Crystal record: BaGe2Sn3 (P6/mmm)

This crystal was derived from BaGa2Sn3 (P6/mmm) by replacing Ga by Ge.

Method
r2SCAN: meta-GGA DFT (our DFT code), gave the structure
PBEsol: plane-wave DFT (our DFT code), relaxed for itself

Computing times, on virtual CPUs of a shared AMD EPYC server
Method | k-points | One run
r2SCAN (our DFT code) | 7×7×8 | 51 s on 1 CPU
PBEsol (our DFT code) | 7×7×8 | 27 s on 1 CPU
TM (VASP) | 7×7×8 | not given
r2SCAN+SOC (our DFT code) | 7×7×8 | 57 s on 2 CPUs
HSE06 (our DFT code) | 6×6×7 | 56 s on 6 CPUs
HISS+SOC (our DFT code) | 6×6×7 | 2.3 min on 16 CPUs
One run is the wall time to compute the 6-atom cell from scratch, at fixed geometry with those k-points, plus any analysis of its bands, orbitals and charges, which differs between methods.

A machine-learned potential finds that this structure, once disturbed, distorts and gains at least 21 meV per atom. The plasma energy is the unscreened one, from the bands' slopes on the Fermi surface, which was sampled on a fine grid of its own, and not on the k-mesh. It is not the plasmon's energy, which is shifted by transitions between bands. Among metals that have been measured, Drude fits to optical data mostly come within 10% of such values for simple and noble metals. They are up to about 40% lower for transition metals and their compounds, and lower still for strongly correlated ones. The mean over directions is a root mean square, and can be far from the value in any one direction: here the values in the basal plane and along c differ by a factor of up to 1.8. The product ρλ of resistivity and mean free path follows from the Fermi surface alone, which was sampled on a fine grid of its own, and not on the k-mesh. It assumes one mean free path λ for all electrons, and gives neither ρ nor λ by itself. The smaller it is, the less resistivity a thin film's or wire's surfaces add. As a guide to real films it is rough: among metals that have been measured, fits to resistivity against thickness match it for some, and are larger for most, at times tenfold. The mean over directions is a harmonic one, and can be far from the value in any one direction: here the values in the basal plane and along c differ by a factor of up to 2.3.

Structure
{"space_group": "P6/mmm (No. 191)", "abc_angstrom": [6.474, 6.474, 4.691], "angles": [90, 90, 120], "sites": [["Ge", "2c", 0.3333, 0.6667, 0], ["Sn", "3g", 0, 0.5, 0.5], ["Ba", "1a", 0, 0, 0]]}

Stability
At 0 K, PBEsol finds no imaginary vibration at the zone centre, though the machine-learned potential SevenNet-0 finds a vibration that is very soft or unstable.

Properties
Property | Method and value
Formation energy (eV/atom) | r2SCAN gives −0.086, PBEsol gives −0.208
Volume per atom (Å³) | r2SCAN gives 28.38, PBEsol gives 27.52
Drude plasma energy (mean over directions), in eV | r2SCAN gives 5.35, PBEsol gives 5.42
Resistivity times mean free path, ρλ (mean over directions), in 10⁻¹⁶ Ω m² | r2SCAN gives 15.3, PBEsol gives 14.6

It has no band gap in r2SCAN, and the states at the Fermi level are mainly Ge p and Sn p. It has none in HSE06 or HISS+SOC either.